Relaxed structures: CdZn2S3

The amount of As in CdZn2S3 was varied, by putting it in place of one S atom (next to 1 Cd and 3 Zn) in cells of 54, 24 and 12 atoms. In each cell the atoms and the lattice relaxed.

As substituting for S (next to 1 Cd and 3 Zn) in CdZn2S3 (P3m1), 3.7% As, spin-polarized, relaxed in PBE (VASP):
{"group": "R3m", "cell": {"a": 11.888, "c": 29.342}, "sites": [["As", "3a", 0, 0, 0.2444], ["Cd", "3a", 0, 0, 0.3333], ["Cd", "3a", 0, 0, 0.6649], ["Cd", "3a", 0, 0, 0.9986], ["Cd", "18c", 0.0002, 0.3333, 0.6649], ["S", "3a", 0, 0, 0.5778], ["S", "3a", 0, 0, 0.9115], ["S", "9b", 0.11, 0.555, 0.8056], ["S", "9b", 0.111, 0.2221, 0.4723], ["S", "9b", 0.1111, 0.2221, 0.8057], ["S", "9b", 0.2214, 0.4429, 0.0345], ["S", "9b", 0.2222, 0.4444, 0.7008], ["S", "9b", 0.2222, 0.4444, 0.3672], ["S", "18c", 0.0027, 0.3335, 0.578], ["Zn", "9b", 0.1072, 0.5536, 0.8867], ["Zn", "9b", 0.1109, 0.2219, 0.8861], ["Zn", "9b", 0.1111, 0.5556, 0.2193], ["Zn", "9b", 0.2221, 0.111, 0.1142], ["Zn", "9b", 0.2221, 0.1111, 0.7806], ["Zn", "9b", 0.2222, 0.1111, 0.4476]]}

As substituting for S (next to 1 Cd and 3 Zn) in CdZn2S3 (P3m1), 8.33% As, spin-polarized, relaxed in PBE (VASP):
{"group": "P3m1", "cell": {"a": 7.904, "c": 9.892}, "sites": [["As", "1a", 0, 0, 0.4064], ["Cd", "1a", 0, 0, 0.666], ["Cd", "3d", 0.0025, 0.5012, 0.6619], ["S", "1b", "1/3", "2/3", 0.0879], ["S", "1c", "2/3", "1/3", 0.7648], ["S", "3d", 0.0003, 0.5001, 0.4021], ["S", "3d", 0.1678, 0.3356, 0.7736], ["S", "3d", 0.3365, 0.1683, 0.0817], ["Zn", "1b", "1/3", "2/3", 0.3253], ["Zn", "1c", "2/3", "1/3", 0.0017], ["Zn", "3d", 0.1676, 0.3351, 0.0101], ["Zn", "3d", 0.3389, 0.1694, 0.3199]]}

As substituting for S (next to 1 Cd and 3 Zn) in CdZn2S3 (P3m1), 16.7% As, relaxed in PBE (VASP):
12
Lattice="1.9709 3.4137 0 -3.9418 0 0 0 0 20.0754" pbc="T T T"
S -1.971 1.138 0.707
Zn -1.971 1.138 3.042
As 0 2.276 4.141
Cd 0 2.276 6.78
S 0 0 7.885
Zn 0 0 10.217
S -1.971 1.138 10.973
Zn -1.971 1.138 13.315
S 0 2.276 14.08
Cd 0 2.276 16.619
S 0 0 17.69
Zn 0 0 20.024

As substituting for S (next to 1 Cd and 3 Zn) in CdZn2S3 (P3m1), 16.7% As, relaxed in LDA (GPAW):
12
Lattice="1.9091 3.3066 0 -3.8182 0 0 0 0 19.5043" pbc="T T T"
S -1.909 1.102 0.694
Zn -1.909 1.102 2.963
As 0 2.204 4.019
Cd 0 2.204 6.564
S 0 0 7.66
Zn 0 0 9.926
S -1.909 1.102 10.66
Zn -1.909 1.102 12.939
S 0 2.204 13.677
Cd 0 2.204 16.139
S 0 0 17.196
Zn 0 0 19.465
